Crystal record: InB7P8 (P-6m2)

InB7P8 was derived from AlB7N8 (P-6m2; itself made from BN by substitution) by replacing N by P, then replacing Al by In.

PBE+D3(BJ): plane-wave DFT (GPAW), gave the structure

Computing times, on virtual CPUs of a shared server
Method | k-points | One run
PBE+D3(BJ) (GPAW) | 5×5×5 | 3 min on 2 CPUs
One run is the wall time to compute the 16-atom cell from scratch, at fixed geometry with those k-points, plus any analysis of its bands, orbitals and charges, which differs between methods.

A machine-learned potential finds that this structure, once disturbed, distorts and gains at least 232 meV per atom. The formation energy's elemental references include orthorhombic P.

The crystal is hexagonal, P-6m2 (No. 187), with a = 6.678 Å, c = 6.900 Å. Its sites are B 3k (0.1668, 0.3336, 1/2), 3j (0.1657, 0.3313, 0), 1f (2/3, 1/3, 1/2); P 1a (0, 0, 0), 3k (0.3331, 0.1666, 1/2), 3j (0.0492, 0.5246, 0), 1d (1/3, 2/3, 1/2); In 1e (2/3, 1/3, 0). In has 3 P at 2.21 Å; B has 3 P at 1.81 to 1.93 Å.

In PBE+D3(BJ) it is unstable against its elements.

Method | Band gap (eV) | Formation energy (eV/atom) | Volume per atom (Å³)
PBE+D3(BJ) | 0.04 | 0.273 | 16.65